Tetragonal Mg2HgSn2S5 from first principles

This crystal was modelled from Mg2PbSn2S5 (I4/mmm; itself made from PbSn4Te5 by substitution) by replacing Pb by Hg.

How was it computed?
VASP relaxed the cell in PBE, with PBE PAW potentials (Mg, S, Sn_d, Hg), a 450 eV cutoff, Gaussian smearing of 0.1 eV. A copy was also relaxed with the machine-learned potential SevenNet-0.

Computing times, on virtual CPUs of a shared server
Method | k-points | One run
PBE (VASP) | 7×7×7 | 3.1 min on 2 CPUs
SCAN (VASP) | 7×7×7 | 9.9 min on 2 CPUs
SevenNet-0 | n/a | under 1 s on 1 CPU
One run is the wall time to compute the 10-atom cell from scratch, at fixed geometry with those k-points, plus any analysis of its bands, orbitals and charges, which differs between methods.

The density of states is a broadened average over interpolated bands, and can be 20% or more from the value at the Fermi level itself. The orbitals' densities at the program's own Fermi level add up to more than the PBE density of states. Two such values in three are over 10% too low, and some by half. The formation energy's elemental references include the S8 molecule.

What does the calculation predict?
Property | PBE | SevenNet-0
Formation energy (eV/atom) | −0.693 | −0.688
Volume per atom (Å³) | 21.75 | 21.78
Density of states at E_F (states/eV per atom) | 0.18 | n/a

It has no band gap in PBE, and the states at the Fermi level are mainly S p and Sn s.

What is known of its stability?
At 0 K, SevenNet-0 finds it unstable, with imaginary vibration at the zone centre (down to 30i cm⁻¹).

Where are the atoms?
{"space_group": "I4/mmm (No. 139)", "abc_angstrom": [3.914, 3.914, 28.394], "angles": [90, 90, 90], "sites": [["Mg", "4e", 0, 0, 0.2054], ["S", "4e", 0, 0, 0.115], ["S", "2b", 0, 0, 0.5], ["S", "4e", 0, 0, 0.2949], ["Sn", "4e", 0, 0, 0.3949], ["Hg", "2a", 0, 0, 0]]}